Tetragonal SiGeS4 from first principles

SiGeS4 was built from GeS2 (P42/nmc) by replacing 50% of the Ge by Si in an ordered pattern.

Method
The geometry is from r2SCAN+D3(BJ) (our DFT code, 500 eV cutoff) under symmetry constraints. Values from the hybrid HSE06+D3(BJ) (our DFT code) and rVV10 (our DFT code) follow a separate relaxation.

Computing times, on virtual CPUs of a shared AMD EPYC server
Method | k-points | One run
r2SCAN+D3(BJ) (our DFT code) | 5×5×5 | 34 s on 1 CPU
r2SCAN+D3(BJ) (GPAW) | 5×5×5 | not given
rVV10 (our DFT code) | 5×5×5 | 35 s on 1 CPU
GLLB-SC (GPAW) | 5×5×5 | not given
M11-L (VASP) | 5×5×5 | not given
HISS+SOC (our DFT code) | 3×3×3 | 2.9 min on 4 CPUs
HSE06+D3(BJ) (our DFT code) | 3×3×3 | 49 s on 1 CPU
One run is the wall time to compute the 12-atom cell from scratch, at fixed geometry with those k-points, plus any analysis of its bands, orbitals and charges, which differs between methods. Semilocal runs correct the energies, forces and stresses of HSE06+D3(BJ) (our DFT code) for a coarse k-mesh, and a single run's time leaves them out.

The formation energy's elemental references include the S8 molecule. HSE06+D3(BJ) (our DFT code): In tests on layered crystals, this functional made a layer's own lattice about 1% too small, and put the layers about 3% too close. The HSE06+D3(BJ) k-mesh is coarse, which can put its gap about 0.05 eV off.

Structure
The crystal is tetragonal (I41/a). Its primitive cell in fractional coordinates:
a, b, c = 4.828, 4.828, 11.579 Å; α, β, γ = 102.03°, 102.03°, 90°
S 0.1786 0.197 0.876
S 0.6974 0.679 0.876
S 0.5526 0.071 0.624
S 0.0714 0.553 0.624
S 0.947 0.9474 0.376
S 0.429 0.4286 0.376
S 0.303 0.8026 0.124
S 0.821 0.3214 0.124
Si 0.25 0.25 0.5
Si 0 0.5 0
Ge 0.75 0.75 0.5
Ge 0.5 0 0

Properties
Band gap (eV): r2SCAN+D3(BJ) gives 1.46, HSE06+D3(BJ) gives 2.28, rVV10 gives 0.76
Formation energy (eV/atom): r2SCAN+D3(BJ) gives −0.620, HSE06+D3(BJ) gives −0.656, rVV10 gives −0.561
Volume per atom (Å³): r2SCAN+D3(BJ) gives 21.50, HSE06+D3(BJ) gives 20.74, rVV10 gives 22.02
Bulk modulus (GPa): HSE06+D3(BJ) gives 38, rVV10 gives 36

In r2SCAN+D3(BJ) the gap is indirect; the valence edge is mainly S p; the conduction edge is mainly S p and Ge s.

Stability
At 0 K, r2SCAN+D3(BJ) finds no imaginary vibration at the zone centre. Its r2SCAN+D3(BJ) energy of mixing from GeS2 and SiS2 in the P42/nmc structure is −4 meV/atom.